KGeAs (P3m1)

The starting structure is a calculated one from the Alexandria database (agm001258748).

Method
We optimised the atoms and lattice with plane-wave r2SCAN in VASP, keeping the symmetry. We then ran the hybrid HSE06 (VASP) on the result.

Computing times, on virtual CPUs of a shared Intel Xeon server
Method | k-points | One run
r2SCAN (VASP) | 8×8×4 | not given
r2SCAN+D3(BJ) (GPAW) | 8×8×4 | 42 s on 2 CPUs
SCAN+rVV10 (VASP) | 8×8×4 | not given
HSE06 (VASP) | 5×5×3 | not given
sX-LDA (VASP) | 5×5×3 | not given
RPA@r2SCAN (VASP) | n/a | not given
One run is the wall time to compute the 3-atom cell from scratch, at fixed geometry with those k-points, plus any analysis of its bands, orbitals and charges, which differs between methods. The RPA's time for a cell covers about twenty starts of its program, on the primitive cell and several k-meshes, which count as one run.

A mobility here is the drift mobility that phonons alone allow, with no impurities, defects or alloy disorder; a Hall mobility can be 0.6 to 2 times that. It is from the Boltzmann equation at the r2SCAN geometry, with bands fitted to a separate HSE06 run and spin–orbit coupling added. The phonons and couplings are PBEsol's, as the program for them takes no meta-GGA. The phonons are adjusted to match the speeds of sound and zone-centre vibrations of r2SCAN (VASP), and PBEsol's permittivity is lowered by a rule tuned to measured ones. In tests with r2SCAN the mobility was 0.7 to 1.2 times the highest measured one for the purest crystals (Si, Ge, GaAs and InP). Across 33 crystals this ratio was typically 1.3, as it was with PBEsol, and between 0.8 and 5 in four cases out of five. A change of under about 10% can be numerical.

Structure
data_KGeAs
_symmetry_space_group_name_H-M 'P3m1'
_symmetry_Int_Tables_number 156
_cell_length_a 3.896
_cell_length_b 3.896
_cell_length_c 6.224
_cell_angle_alpha 90
_cell_angle_beta 90
_cell_angle_gamma 120
loop_
_atom_site_label
_atom_site_fract_x
_atom_site_fract_y
_atom_site_fract_z
K1 0 0 0.0005
Ge1 0.3333 0.6667 0.4174
As1 0.6667 0.3333 0.6093

Properties
Property | r2SCAN | HSE06
Band gap (eV) | 0.50 | 0.73
Formation energy (eV/atom) | −0.389 | n/a
Volume per atom (Å³) | 27.27 | n/a
Electron mobility at 300 K (mean over directions), in cm²/(V s) | 1673 | n/a

In r2SCAN the valence edge is mainly As p and Ge p. Local-orbital LDA in the program GPAW disagrees on the band gap, giving 0.18 eV. All-electron WC in the program Elk disagrees on the band gap, giving 0.25 eV.

Stability
At 0 K, r2SCAN finds no imaginary vibration at the zone centre. The RPA's numerical error is about 5 meV per atom in a crystal with a clear gap and 15 in one without, or at times three times that, so it doesn't resolve smaller differences. In RPA@r2SCAN (VASP), at the r2SCAN geometry, this crystal's formation energy from the elements is −0.354 eV/atom.